Relaxed structures: Nb2CN

One point defect at a time was put into Nb2CN: C vacancy; N vacancy; B interstitial. The perfect cell has 28 atoms. Its lattice was held, and the atoms relaxed.

A neutral B interstitial in Nb2CN (R-3m), 28-atom cell, relaxed in PBEsol (VASP):
{"group": "R3", "cell": {"a": 8.276, "c": 15.332}, "sites": [["B", "3a", 0, 0, 0.3473], ["C", "3a", 0, 0, 0.0008], ["C", "9b", 0.049, 0.8114, 0.6663], ["C", "9b", 0.1659, 0.4567, 0.9968], ["N", "3a", 0, 0, 0.5083], ["N", "9b", 0.0455, 0.801, 0.1615], ["N", "9b", 0.1426, 0.4339, 0.5027], ["Nb", "3a", 0, 0, 0.2138], ["Nb", "3a", 0, 0, 0.7457], ["Nb", "9b", 0.053, 0.8124, 0.9238], ["Nb", "9b", 0.0557, 0.7999, 0.4204], ["Nb", "9b", 0.1298, 0.4221, 0.7413], ["Nb", "9b", 0.1418, 0.427, 0.2569]]}
